Crystal record: Pd2Ni5IrSi8 (Cm)

Pd2Ni5IrSi8 was modelled from PdNi3Si4 (Pm; itself made from NiSi by substitution) by replacing 16.7% of the Ni by Ir in an ordered pattern.

Structure relaxed by PBEsol in a DFT program. Relaxed separately: the machine-learned potential MACE-MPA-0 and r2SCAN.

Computing times, on virtual CPUs of a shared Intel Xeon (Granite Rapids) server
Method | k-points | One run
PBEsol | 6×6×6 | 3.3 min on 2 CPUs
r2SCAN | 6×6×6 | 2.2 min on 4 CPUs
MACE-MPA-0 | n/a | under 1 s on 1 CPU
One run is the wall time to compute the 16-atom cell from scratch, at fixed geometry with those k-points, plus any analysis of its bands, orbitals and charges, which differs between methods.

The density of states is a broadened average over interpolated bands, and can be 20% or more from the value at the Fermi level itself. The properties listed below are for a state with no moment on Ni.

data_Pd2Ni5IrSi8
_symmetry_space_group_name_H-M 'Cm'
_symmetry_Int_Tables_number 8
_cell_length_a 10.562
_cell_length_b 6.705
_cell_length_c 7.824
_cell_angle_alpha 90
_cell_angle_beta 132.08
_cell_angle_gamma 90
loop_
_atom_site_label
_atom_site_fract_x
_atom_site_fract_y
_atom_site_fract_z
Si1 0.3802 0.25 0.588
Si2 0.1301 0 0.422
Si3 0.6308 0 0.428
Si4 0.3028 0.2572 0.9163
Si5 0.6872 0 0.0659
Si6 0.1874 0 0.0732
Ir1 0.0969 0 0.6967
Ni1 0.5938 0 0.6938
Ni2 0.4014 0 0.8088
Ni3 0.899 0 0.8108
Ni4 0.0966 0.2519 0.1872
Pd1 0.4071 0.2441 0.3089

Method | Formation energy (eV/atom) | Volume per atom (Å³) | Bulk modulus (GPa) | Density of states within 0.4 eV of E_F (states/eV per atom)
PBEsol | −0.606 | 12.85 | n/a | 0.29
MACE-MPA-0 | −0.529 | 13.11 | 162 | n/a
r2SCAN | −0.507 | 12.99 | n/a | 0.28

It has no band gap in PBEsol.

At 0 K, MACE-MPA-0 finds no imaginary vibration at the zone centre.